Orthorhombic ReMoSe4 from first principles

ReMoSe4 was built from WTiSe4 (Cmmm; itself made from TiO2 by substitution) by replacing W by Re, then replacing Ti by Mo.

VASP relaxed the cell in r2SCAN, with PBE PAW potentials (Se, Mo_sv, Re), a 450 eV cutoff, Gaussian smearing of 0.1 eV. That geometry also served for RPA@r2SCAN (VASP). A copy was also relaxed with PBEsol (VASP) and the machine-learned potential PET-OMat-S.

Computing times, on virtual CPUs of a shared Intel Xeon server
Method | k-points | One run
r2SCAN (VASP) | 7×7×12 | not given
PBEsol (VASP) | 7×7×12 | not given
r2SCAN+rVV10 (VASP) | 7×7×12 | not given
rMS-RPBEl (VASP) | 7×7×12 | not given
RPA@r2SCAN (VASP) | n/a | not given
PET-OMat-S | n/a | under 1 s on 1 CPU
PBEsol+DMFT (w2dynamics) | 10×6×6 | 10 min on 8 CPUs
One run is the wall time to compute the 6-atom cell from scratch, at fixed geometry with those k-points, plus any analysis of its bands, orbitals and charges, which differs between methods. The RPA's time for a cell covers about twenty starts of its program, on the primitive cell and several k-meshes, which count as one run. DMFT's k-points and times are for primitive cells, which can have fewer atoms, and one run covers its bands and all the iterations of its loop.

A machine-learned potential finds that this structure, once disturbed, distorts and gains at least 68 meV per atom. The RPA's numerical error is about 5 meV per atom in a crystal with a clear gap and 15 in one without, or at times three times that, so it doesn't resolve smaller differences. The density of states is a broadened average over interpolated bands, and can be 20% or more from the value at the Fermi level itself.

data_ReMoSe4
_symmetry_space_group_name_H-M 'Cmmm'
_symmetry_Int_Tables_number 65
_cell_length_a 8.595
_cell_length_b 8.611
_cell_length_c 3.431
_cell_angle_alpha 90
_cell_angle_beta 90
_cell_angle_gamma 90
loop_
_atom_site_label
_atom_site_fract_x
_atom_site_fract_y
_atom_site_fract_z
Mo1 0 0.5 0
Se1 0.2861 0 0.5
Se2 0 0.2102 0
Re1 0 0 0.5

Property | Method and value
Formation energy (eV/atom) | r2SCAN gives −0.127, PBEsol gives −0.091, RPA@r2SCAN gives −0.096, PET-OMat-S gives −0.053
Volume per atom (Å³) | r2SCAN gives 21.16, PBEsol gives 20.61, PET-OMat-S gives 21.92
Density of states at E_F (states/eV per atom) | r2SCAN gives 0.62, PBEsol gives 0.58

It has no band gap in r2SCAN, and the states at the Fermi level are mainly Re d, Se p and Mo d. rMS-RPBEl in the program VASP disagrees on the formation energy, giving 0.090 eV/atom. Dynamical mean-field theory (PBEsol+DMFT in w2dynamics; U = 3.2 eV and J = 0.53 eV on Mo d; a static U of 3 eV on Se p) describes the paramagnet at 600 K. Such results depend on U and J, and some true Mott insulators stay metals. The paramagnet is a Fermi liquid. It has a mass enhancement of 1.1 and no large unscreened d moment.

At 0 K, PET-OMat-S finds it unstable against strain.